Relaxed structures: PtCoO2

The amount of Ni in PtCoO2 was varied, by putting it in place of one Co atom in cells of 28 and 16 atoms. In each cell the atoms and the lattice relaxed.

Ni substituting for Co in PtCoO2 (R-3m), 14.3% Ni, spin-polarized, relaxed in r2SCAN:
{"group": "R-3", "cell": {"a": 7.474, "c": 17.88}, "sites": [["Co", "18f", 0.0467, 0.8099, 0.6665], ["Ni", "3a", 0, 0, 0], ["O", "6c", 0, 0, 0.388], ["O", "18f", 0.047, 0.8094, 0.2791], ["O", "18f", 0.0488, 0.8024, 0.0554], ["Pt", "3b", 0, 0, 0.5], ["Pt", "18f", 0.047, 0.8053, 0.1668]]}

Ni substituting for Co in PtCoO2 (R-3m), 14.3% Ni, spin-polarized, relaxed in PBEsol:
{"group": "R-3", "cell": {"a": 7.444, "c": 17.751}, "sites": [["Co", "18f", 0.047, 0.8098, 0.6666], ["Ni", "3a", 0, 0, 0], ["O", "6c", 0, 0, 0.3879], ["O", "18f", 0.0473, 0.8096, 0.279], ["O", "18f", 0.0484, 0.8054, 0.0552], ["Pt", "3b", 0, 0, 0.5], ["Pt", "18f", 0.0473, 0.8076, 0.1667]]}

Ni substituting for Co in PtCoO2 (R-3m), 14.3% Ni, spin-polarized, relaxed in r2SCAN+rVV10:
{"group": "R-3", "cell": {"a": 7.442, "c": 17.856}, "sites": [["Co", "18f", 0.0467, 0.2369, 0.6665], ["Ni", "3a", 0, 0, 0], ["O", "6c", 0, 0, 0.3881], ["O", "18f", 0.047, 0.2375, 0.279], ["O", "18f", 0.0488, 0.2462, 0.0555], ["Pt", "3b", 0, 0, 0.5], ["Pt", "18f", 0.047, 0.2413, 0.1668]]}

Ni substituting for Co in PtCoO2 (R-3m), 25% Ni, spin-polarized, relaxed in r2SCAN:
{"group": "R-3m", "cell": {"a": 5.658, "c": 17.886}, "sites": [["Co", "9e", 0, 0.5, 0], ["Ni", "3a", 0, 0, 0], ["O", "6c", 0, 0, 0.3878], ["O", "18h", 0.0101, 0.505, 0.3887], ["Pt", "3b", 0, 0, 0.5], ["Pt", "9d", 0, 0.5, 0.5]]}

Ni substituting for Co in PtCoO2 (R-3m), 25% Ni, spin-polarized, relaxed in PBEsol:
{"group": "R-3m", "cell": {"a": 5.634, "c": 17.783}, "sites": [["Co", "9e", 0, 0.5, 0], ["Ni", "3a", 0, 0, 0], ["O", "6c", 0, 0, 0.3878], ["O", "18h", 0.0074, 0.5037, 0.3885], ["Pt", "3b", 0, 0, 0.5], ["Pt", "9d", 0, 0.5, 0.5]]}

Ni substituting for Co in PtCoO2 (R-3m), 25% Ni, spin-polarized, relaxed in r2SCAN+rVV10:
{"group": "R-3m", "cell": {"a": 5.634, "c": 17.865}, "sites": [["Co", "9e", 0, 0.5, 0], ["Ni", "3a", 0, 0, 0], ["O", "6c", 0, 0, 0.3879], ["O", "18h", 0.0099, 0.505, 0.3888], ["Pt", "3b", 0, 0, 0.5], ["Pt", "9d", 0, 0.5, 0.5]]}
